Relaxed structures: SnSi3CGe3

In SnSi3CGe3, one C atom in 4 was replaced by B, N or P. All runs used one cell of 32 atoms, in which the atoms and the lattice relaxed.

SnSi3CGe3 (Pmm2), relaxed in PBEsol:
{"group": "Pmm2", "cell": {"a": 3.667, "b": 7.811, "c": 5.329}, "sites": [["C", "1b", 0, 0.5, 0.2516], ["Ge", "1a", 0, 0, 0.1951], ["Ge", "2h", 0.5, 0.2957, 0.7555], ["Si", "1d", 0.5, 0.5, 0.4272], ["Si", "2g", 0, 0.3021, 0.0326], ["Sn", "1c", 0.5, 0, 0.5499]]}

B substituting for C in SnSi3CGe3 (Pmm2), 1 in 4, relaxed in r2SCAN:
{"group": "Fmm2", "cell": {"a": 14.883, "b": 15.449, "c": 10.872}, "sites": [["B", "4a", 0, 0, 0.6237], ["C", "4a", 0, 0, 0.1267], ["C", "8d", 0.2479, 0, 0.1251], ["Ge", "8b", 0.25, 0.25, 0.1471], ["Ge", "8c", 0, 0.2484, 0.1481], ["Ge", "16e", 0.1255, 0.1059, 0.8722], ["Ge", "16e", 0.1265, 0.1038, 0.3695], ["Si", "8c", 0, 0.1002, 0.2367], ["Si", "8c", 0, 0.1037, 0.7395], ["Si", "8d", 0.1248, 0, 0.0316], ["Si", "8d", 0.1291, 0, 0.5303], ["Si", "16e", 0.2498, 0.101, 0.7349], ["Sn", "16e", 0.1254, 0.2489, 0.4816]]}

B substituting for C in SnSi3CGe3 (Pmm2), 1 in 4, relaxed in PBEsol:
{"group": "Fmm2", "cell": {"a": 14.624, "b": 15.544, "c": 10.847}, "sites": [["B", "4a", 0, 0, 0.6225], ["C", "4a", 0, 0, 0.1257], ["C", "8d", 0.2478, 0, 0.1233], ["Ge", "8b", 0.25, 0.25, 0.1539], ["Ge", "8c", 0, 0.2486, 0.1504], ["Ge", "16e", 0.1256, 0.1042, 0.8734], ["Ge", "16e", 0.1269, 0.1021, 0.3704], ["Si", "8c", 0, 0.0995, 0.2355], ["Si", "8c", 0, 0.1026, 0.7381], ["Si", "8d", 0.1244, 0, 0.034], ["Si", "8d", 0.1294, 0, 0.5324], ["Si", "16e", 0.2495, 0.0995, 0.7327], ["Sn", "16e", 0.1272, 0.2489, 0.4776]]}

N substituting for C in SnSi3CGe3 (Pmm2), 1 in 4, relaxed in r2SCAN:
32
Lattice="-7.6783 0 -5.406 7.5576 0 -5.2314 0.0604 -7.6882 5.3187" pbc="T T T"
Sn -1.953 -0.031 -8.274
Sn 1.82 -0.002 -8.109
C -0.154 -3.839 -6.622
Si -3.859 -2.267 -5.502
Si -0.132 -5.365 -5.393
Si -0.132 -2.313 -5.393
Si 3.654 -2.298 -5.435
Ge 5.673 -2.306 -4.097
Ge -5.777 -2.204 -4.086
Ge -2.049 -5.388 -3.995
Ge 1.806 -5.448 -3.956
Ge -2.049 -2.29 -3.995
Ge 1.806 -2.23 -3.956
Si -5.913 -3.839 -2.366
Si 5.69 -3.839 -2.251
Si -2.39 -3.839 -2.198
Si 2.085 -3.839 -2.211
C -4.18 -3.839 -1.38
C 3.881 -3.839 -1.277
Ge -3.798 -7.687 -1.18
Ge -0.061 -7.686 -1.095
Ge 3.82 -7.68 -1.093
N 0.672 -3.839 -1.101
Si -3.904 -5.381 -0.204
Si 0.115 -5.33 -0.21
Si 0.115 -2.348 -0.21
Si 3.82 -5.412 -0.096
Ge -1.884 -5.373 1.134
Ge 1.902 -5.474 1.32
Sn -1.833 -7.648 2.363
Sn 1.941 -7.677 2.529
Ge -0.001 -7.681 4.223

N substituting for C in SnSi3CGe3 (Pmm2), 1 in 4, relaxed in PBEsol:
32
Lattice="-7.5848 0 -5.3617 7.4918 0 -5.2259 0.0465 -7.7068 5.2938" pbc="T T T"
Sn -1.888 -0.036 -8.312
Sn 1.793 -0.008 -8.06
C -0.139 -3.849 -6.602
Ge -3.752 -0.001 -6.454
Ge -0.157 -0.007 -6.332
Si -3.793 -2.282 -5.466
Si -0.12 -5.357 -5.373
Si -0.12 -2.34 -5.373
Si 3.618 -2.305 -5.432
Ge 5.622 -2.356 -4.098
Ge -5.721 -2.21 -4.064
Ge 1.797 -5.465 -3.932
Ge -2.004 -5.35 -3.934
Ge -2.004 -2.347 -3.934
Ge 1.797 -2.232 -3.932
Si -5.858 -3.849 -2.346
Si 2.105 -3.849 -2.209
Si 5.652 -3.849 -2.222
Si -2.33 -3.849 -2.082
C -4.157 -3.849 -1.362
C 3.865 -3.849 -1.277
Ge 3.832 -7.696 -1.092
N 0.671 -3.849 -1.132
Si 0.094 -5.331 -0.254
Si 0.094 -2.366 -0.254
Si -3.874 -5.392 -0.206
Si 3.791 -5.415 -0.104
Ge -1.87 -5.341 1.128
Ge 1.864 -5.487 1.297
Sn -1.795 -7.662 2.275
Sn 1.886 -7.689 2.527
Ge -0.064 -7.69 4.256

P substituting for C in SnSi3CGe3 (Pmm2), 1 in 4, relaxed in r2SCAN:
{"group": "Fmm2", "cell": {"a": 15.482, "b": 15.488, "c": 10.66}, "sites": [["C", "4a", 0, 0, 0.1274], ["C", "8d", 0.2377, 0, 0.1243], ["Ge", "8b", 0.25, 0.25, 0.1438], ["Ge", "8c", 0, 0.2434, 0.1434], ["Ge", "16e", 0.1272, 0.1051, 0.8697], ["Ge", "16e", 0.1273, 0.1052, 0.3703], ["P", "4a", 0, 0, 0.6088], ["Si", "8c", 0, 0.0981, 0.2418], ["Si", "8c", 0, 0.1145, 0.7467], ["Si", "8d", 0.1196, 0, 0.0339], ["Si", "8d", 0.1506, 0, 0.5287], ["Si", "16e", 0.2479, 0.1018, 0.2345], ["Sn", "16e", 0.126, 0.2498, 0.9851]]}

P substituting for C in SnSi3CGe3 (Pmm2), 1 in 4, relaxed in PBEsol:
{"group": "Fmm2", "cell": {"a": 15.404, "b": 15.447, "c": 10.613}, "sites": [["C", "4a", 0, 0, 0.1269], ["C", "8d", 0.2342, 0, 0.1239], ["Ge", "8b", 0.25, 0.25, 0.1461], ["Ge", "8c", 0, 0.2429, 0.1443], ["Ge", "16e", 0.1271, 0.1034, 0.3727], ["Ge", "16e", 0.1272, 0.1032, 0.8682], ["P", "4a", 0, 0, 0.6024], ["Si", "8c", 0, 0.0975, 0.2427], ["Si", "8c", 0, 0.1132, 0.7431], ["Si", "8d", 0.118, 0, 0.0359], ["Si", "8d", 0.1524, 0, 0.5348], ["Si", "16e", 0.2468, 0.1009, 0.234], ["Sn", "16e", 0.1264, 0.2491, 0.9823]]}
